Computed properties of ZrMnCoGe (F-43m)

This crystal was built from TiMnCoGe (F-43m) by replacing Ti by Zr.

r2SCAN: meta-GGA DFT (our DFT code), gave the structure
HSE06: hybrid DFT (our DFT code), relaxed for itself
PBEsol: plane-wave DFT (VASP), relaxed for itself
RPA@r2SCAN: random-phase approximation (VASP), at the r2SCAN geometry

Computing times, on virtual CPUs of a shared Intel Xeon server
Method | k-points | One run
r2SCAN (our DFT code) | 8×8×8 | 34 s on 1 CPU
r2SCAN (GPAW) | 8×8×8 | not given
PBEsol (VASP) | 8×8×8 | not given
r2SCAN+rVV10 (VASP) | 8×8×8 | not given
HSE06 (our DFT code) | 8×8×8 | 82 s on 2 CPUs
B3PW91 (VASP) | 4×4×4 | not given
RPA@r2SCAN (VASP) | n/a | not given
One run is the wall time to compute the 4-atom cell from scratch, at fixed geometry with those k-points, plus any analysis of its bands, orbitals and charges, which differs between methods. Semilocal runs correct the energies, forces and stresses of B3PW91 (VASP) for a coarse k-mesh, and a single run's time leaves them out. The RPA's time for a cell covers about twenty starts of its program, on the primitive cell and several k-meshes, which count as one run.

The properties listed below are for a state with no moment on Co or Mn. The formation energy's elemental references include antiferromagnetic fcc Mn. The RPA's numerical error is about 5 meV per atom in a crystal with a clear gap and 15 in one without, or at times three times that, so it doesn't resolve smaller differences. Its formation energies count from magnetic elements whose own energies can be 0.1 to 0.2 eV per atom off.

The crystal is cubic (F-43m). Its primitive cell in extended XYZ format, in Å:
4
Lattice="0 3.0009 3.0009 3.0009 0 3.0009 3.0009 3.0009 0" pbc="T T T"
Zr 0 0 0
Mn 4.501 4.501 4.501
Co 1.5 1.5 1.5
Ge 3.001 3.001 3.001

At 0 K, r2SCAN finds no imaginary vibration at the zone centre.

Property | Method and value
Band gap (eV) | r2SCAN gives 0.32, HSE06 gives 1.22, PBEsol gives 0.04
Formation energy (eV/atom) | r2SCAN gives −0.175, HSE06 gives 0.068, PBEsol gives −0.351, RPA@r2SCAN gives −0.277
Volume per atom (Å³) | r2SCAN gives 13.51, HSE06 gives 13.41, PBEsol gives 13.27
Bulk modulus (GPa) | PBEsol gives 199
Harmonic-mean electron mass (m_e) | r2SCAN gives 1.535
Harmonic-mean hole mass (m_e) | r2SCAN gives 0.42

In r2SCAN the gap is indirect; the valence edge is mainly Co d and Mn d; the conduction edge is mainly Co d.